Relaxed structures: CaGe2O5

In CaGe2O5, every Ge atom was replaced by Si, Sn or Pb. Each began in the structure of CaGe2O5, and the atoms and the lattice relaxed within its symmetry.

CaGe2O5 (C2/c), relaxed in HSE06 (VASP):
{"group": "C2/c", "cell": {"a": 6.585, "b": 8.786, "c": 6.906, "beta": 113.51}, "sites": [["Ca", "4e", 0, 0.3277, 0.75], ["Ge", "4a", 0, 0, 0], ["Ge", "4e", 0, 0.3152, 0.25], ["O", "4e", 0, 0.0673, 0.75], ["O", "8f", 0.1032, 0.2023, 0.1015], ["O", "8f", 0.1944, 0.4404, 0.423]]}

CaSi2O5 (C2/c), relaxed in HSE06 (VASP):
{"group": "C2/c", "cell": {"a": 6.372, "b": 8.391, "c": 6.576, "beta": 113.61}, "sites": [["Ca", "4e", 0, 0.328, 0.75], ["O", "4e", 0, 0.0585, 0.75], ["O", "8f", 0.0944, 0.2002, 0.1033], ["O", "8f", 0.1984, 0.4333, 0.4109], ["Si", "4a", 0, 0, 0], ["Si", "4e", 0, 0.314, 0.25]]}

CaSi2O5 (C2/c), relaxed in PBEsol (VASP):
{"group": "C2/c", "cell": {"a": 6.363, "b": 8.405, "c": 6.582, "beta": 113.45}, "sites": [["Ca", "4e", 0, 0.3284, 0.75], ["O", "4e", 0, 0.0602, 0.75], ["O", "8f", 0.0967, 0.2005, 0.1032], ["O", "8f", 0.198, 0.4342, 0.4138], ["Si", "4a", 0, 0, 0], ["Si", "4e", 0, 0.3144, 0.25]]}

CaSn2O5 (C2/c), unstable to distortion according to a learned potential, relaxed in PBEsol (VASP):
{"group": "C2/c", "cell": {"a": 6.888, "b": 9.479, "c": 7.461, "beta": 113.24}, "sites": [["Ca", "4e", 0, 0.3239, 0.75], ["O", "4e", 0, 0.0833, 0.75], ["O", "8f", 0.1181, 0.2027, 0.1026], ["O", "8f", 0.1855, 0.4541, 0.4393], ["Sn", "4a", 0, 0, 0], ["Sn", "4e", 0, 0.3203, 0.25]]}

CaSn2O5 (C2/c), unstable to distortion according to a learned potential, relaxed in r2SCAN (VASP):
{"group": "C2/c", "cell": {"a": 6.901, "b": 9.493, "c": 7.473, "beta": 113.08}, "sites": [["Ca", "4e", 0, 0.3235, 0.75], ["O", "4e", 0, 0.0808, 0.75], ["O", "8f", 0.1162, 0.2021, 0.1028], ["O", "8f", 0.187, 0.4525, 0.4373], ["Sn", "4a", 0, 0, 0], ["Sn", "4e", 0, 0.3202, 0.25]]}

CaPb2O5 (C2/c), unstable to distortion according to a learned potential, relaxed in PBEsol (VASP):
{"group": "C2/c", "cell": {"a": 7.086, "b": 9.894, "c": 7.672, "beta": 113.91}, "sites": [["Ca", "4e", 0, 0.3239, 0.75], ["O", "4e", 0, 0.0931, 0.75], ["O", "8f", 0.123, 0.2068, 0.1011], ["O", "8f", 0.1776, 0.4671, 0.4452], ["Pb", "4a", 0, 0, 0], ["Pb", "4e", 0, 0.3256, 0.25]]}

CaPb2O5 (C2/c), unstable to distortion according to a learned potential, relaxed in r2SCAN (VASP):
{"group": "C2/c", "cell": {"a": 7.101, "b": 9.923, "c": 7.679, "beta": 113.67}, "sites": [["Ca", "4e", 0, 0.324, 0.75], ["O", "4e", 0, 0.0911, 0.75], ["O", "8f", 0.1221, 0.2061, 0.1018], ["O", "8f", 0.1786, 0.4654, 0.4442], ["Pb", "4a", 0, 0, 0], ["Pb", "4e", 0, 0.3254, 0.25]]}

CaSi2O5 (C2/c), held on the lattice of CaGe2O5, relaxed in HSE06 (VASP):
{"group": "C2/c", "cell": {"a": 6.585, "b": 8.786, "c": 6.905, "beta": 113.51}, "sites": [["Ca", "4e", 0, 0.3226, 0.75], ["O", "4e", 0, 0.0548, 0.75], ["O", "8f", 0.0829, 0.2014, 0.1007], ["O", "8f", 0.1975, 0.4346, 0.3959], ["Si", "4a", 0, 0, 0], ["Si", "4e", 0, 0.3154, 0.25]]}

CaSi2O5 (C2/c), held on the lattice of CaGe2O5, relaxed in PBEsol (VASP):
{"group": "C2/c", "cell": {"a": 6.563, "b": 8.804, "c": 6.896, "beta": 113.28}, "sites": [["Ca", "4e", 0, 0.3227, 0.75], ["O", "4e", 0, 0.0564, 0.75], ["O", "8f", 0.0854, 0.2018, 0.1005], ["O", "8f", 0.1972, 0.4361, 0.3987], ["Si", "4a", 0, 0, 0], ["Si", "4e", 0, 0.3161, 0.25]]}
